Relaxed structures: Cs2AgBiBr6

In Cs2AgBiBr6, every Bi atom was replaced by P, Sc or Sb. Each began in the structure of Cs2AgBiBr6, and the atoms and the lattice relaxed within its symmetry.

Cs2AgPBr6 (Fm-3m), unstable to distortion according to a learned potential, relaxed in PBEsol (our DFT code):
{"group": "Fm-3m", "cell": {"a": 10.664}, "sites": [["Ag", "4a", 0, 0, 0], ["Br", "24e", 0, 0, 0.2591], ["Cs", "8c", 0.25, 0.25, 0.25], ["P", "4b", 0, 0, 0.5]]}

Cs2AgPBr6 (Fm-3m), unstable to distortion according to a learned potential, relaxed in r2SCAN (our DFT code):
{"group": "Fm-3m", "cell": {"a": 10.842}, "sites": [["Ag", "4a", 0, 0, 0], ["Br", "24e", 0, 0, 0.2604], ["Cs", "8c", 0.25, 0.25, 0.25], ["P", "4b", 0, 0, 0.5]]}

Cs2AgPBr6 (Fm-3m), unstable to distortion according to a learned potential, relaxed in LAK (VASP):
{"group": "Fm-3m", "cell": {"a": 10.953}, "sites": [["Ag", "4a", 0, 0, 0], ["Br", "24e", 0, 0, 0.2623], ["Cs", "8c", 0.25, 0.25, 0.25], ["P", "4b", 0, 0, 0.5]]}

Cs2AgScBr6 (Fm-3m), relaxed in LAK (VASP):
{"group": "Fm-3m", "cell": {"a": 11.121}, "sites": [["Ag", "4a", 0, 0, 0], ["Br", "24e", 0, 0, 0.26], ["Cs", "8c", 0.25, 0.25, 0.25], ["Sc", "4b", 0, 0, 0.5]]}

Cs2AgSbBr6 (Fm-3m), relaxed in HSE06 (our DFT code):
{"group": "Fm-3m", "cell": {"a": 11.313}, "sites": [["Ag", "4a", 0, 0, 0], ["Br", "24e", 0, 0, 0.2527], ["Cs", "8c", 0.25, 0.25, 0.25], ["Sb", "4b", 0, 0, 0.5]]}

Cs2AgSbBr6 (Fm-3m), relaxed in LAK (VASP):
{"group": "Fm-3m", "cell": {"a": 11.362}, "sites": [["Ag", "4a", 0, 0, 0], ["Br", "24e", 0, 0, 0.2514], ["Cs", "8c", 0.25, 0.25, 0.25], ["Sb", "4b", 0, 0, 0.5]]}
